Computed properties of Ca4ZnCd3Si4 (Imm2)

Ca4ZnCd3Si4 was modelled from CaZnSi (P63/mmc) by replacing 75% of the Zn by Cd in an ordered pattern.

Method
Our DFT code relaxed the cell in r2SCAN, with our DFT code's soft PAW datasets, plane waves to 500 eV, Gaussian smearing of 0.1 eV. A copy was also relaxed with PBEsol (our DFT code) and the machine-learned potential PET-MAD-S 1.6.

Computing times, on virtual CPUs of a shared AMD EPYC server
Method | k-points | One run
r2SCAN (our DFT code) | 7×7×7 | 3.4 min on 1 CPU
r2SCAN (VASP) | 7×7×7 | not given
PBEsol (our DFT code) | 7×7×7 | 2.2 min on 1 CPU
PET-MAD-S 1.6 | n/a | under 1 s on 1 CPU
One run is the wall time to compute the 12-atom cell from scratch, at fixed geometry with those k-points, plus any analysis of its bands, orbitals and charges, which differs between methods.

A machine-learned potential finds that this structure, once disturbed, distorts and gains at least 15 meV per atom. The density of states is a broadened average over interpolated bands, and can be 20% or more from the value at the Fermi level itself.

Properties
Property | Method and value
Formation energy (eV/atom) | r2SCAN gives −0.424, PBEsol gives −0.390, PET-MAD-S 1.6 gives −0.426
Volume per atom (Å³) | r2SCAN gives 22.91, PBEsol gives 22.00, PET-MAD-S 1.6 gives 23.07
Density of states within 0.4 eV of E_F (states/eV per atom) | r2SCAN gives 0.19, PBEsol gives 0.23

It has no band gap in r2SCAN.

Stability
At 0 K, r2SCAN finds it unstable, with imaginary vibration at the zone centre (down to 47i cm⁻¹).

Structure
The crystal is orthorhombic (Imm2). Its primitive cell in POSCAR format:
Ca4ZnCd3Si4
1.0
-4.4096 0 0
0 7.6527 0
2.2048 -3.8264 -8.1483
Si Ca Cd Zn
4 4 3 1
Direct
0.625 0.9733 0.25
0.125 0.4475 0.25
0.3695 0.0354 0.7391
0.8805 0.5463 0.7609
0.0015 0.0067 0.003
0.5004 0.4939 0.0008
0.7496 0.743 0.4992
0.2485 0.2537 0.497
0.872 0.205 0.7441
0.378 0.7109 0.7559
0.125 0.7922 0.25
0.625 0.292 0.25